Relaxed structures: GaBiO4

Films of GaBiO4 were cut with (010) or (100) faces. Each has the bulk's composition, and bare surfaces. Indices refer to the conventional cell of the ordered crystal (Cmmm). On the tetragonal axes of the simpler crystal in which Ga and Bi aren't told apart, (010) is of the type {110} and (100) is of the type {110}. The in-plane lattice was held at the bulk's, and all atoms relaxed.

The (010) surface of GaBiO4 (Cmmm), 10.1 Å film, relaxed in r2SCAN (VASP):
18
Lattice="3.227 0 0 0 6.5659 0 0 0 22.4689" pbc="T T F"
O 1.614 3.283 6.484
O 0 1.167 7.757
Bi 0 3.283 7.783
O 0 5.399 7.757
Ga 1.614 0 7.966
O 1.614 3.283 9.248
O 1.614 0 9.869
Bi 0 0 11.234
O 0 2.057 11.234
Ga 1.614 3.283 11.234
O 0 4.509 11.234
O 1.614 0 12.6
O 1.614 3.283 13.221
Ga 1.614 0 14.503
O 0 1.167 14.712
Bi 0 3.283 14.686
O 0 5.399 14.712
O 1.614 3.283 15.985

The (010) surface of GaBiO4 (Cmmm), 10.1 Å film, relaxed in PBEsol (VASP):
18
Lattice="3.2323 0 0 0 6.5703 0 0 0 22.4689" pbc="T T F"
O 1.616 3.285 6.475
O 0 1.162 7.749
O 0 5.408 7.749
Bi 0 3.285 7.783
Ga 1.616 0 7.964
O 1.616 3.285 9.249
O 1.616 0 9.865
Bi 0 0 11.234
O 0 2.066 11.234
Ga 1.616 3.285 11.234
O 0 4.504 11.234
O 1.616 0 12.604
O 1.616 3.285 13.22
Ga 1.616 0 14.505
O 0 1.162 14.72
Bi 0 3.285 14.686
O 0 5.408 14.72
O 1.616 3.285 15.994

The (100) surface of GaBiO4 (Cmmm), 9.9 Å film, relaxed in r2SCAN (VASP):
18
Lattice="3.227 0 0 0 6.6959 0 0 0 21.9762" pbc="T T F"
O 0 0 6.501
O 1.614 2.012 7.348
O 1.614 4.684 7.348
Ga 1.614 0 7.516
Bi 0 3.348 7.737
O 0 0 8.91
O 0 3.348 9.761
Bi 0 0 10.988
O 1.614 1.421 10.988
Ga 1.614 3.348 10.988
O 1.614 5.275 10.988
O 0 3.348 12.215
O 0 0 13.066
Bi 0 3.348 14.239
Ga 1.614 0 14.461
O 1.614 2.012 14.628
O 1.614 4.684 14.628
O 0 0 15.475

The (100) surface of GaBiO4 (Cmmm), 9.9 Å film, relaxed in PBEsol (VASP):
18
Lattice="3.2323 0 0 0 6.7093 0 0 0 21.9762" pbc="T T F"
O 0 0 6.509
O 1.616 2.011 7.311
O 1.616 4.699 7.311
Ga 1.616 0 7.535
Bi 0 3.355 7.729
O 0 0 8.9
O 0 3.355 9.764
Bi 0 0 10.988
O 1.616 1.425 10.988
Ga 1.616 3.355 10.988
O 1.616 5.284 10.988
O 0 3.355 12.212
O 0 0 13.076
Bi 0 3.355 14.247
Ga 1.616 0 14.441
O 1.616 2.011 14.665
O 1.616 4.699 14.665
O 0 0 15.467
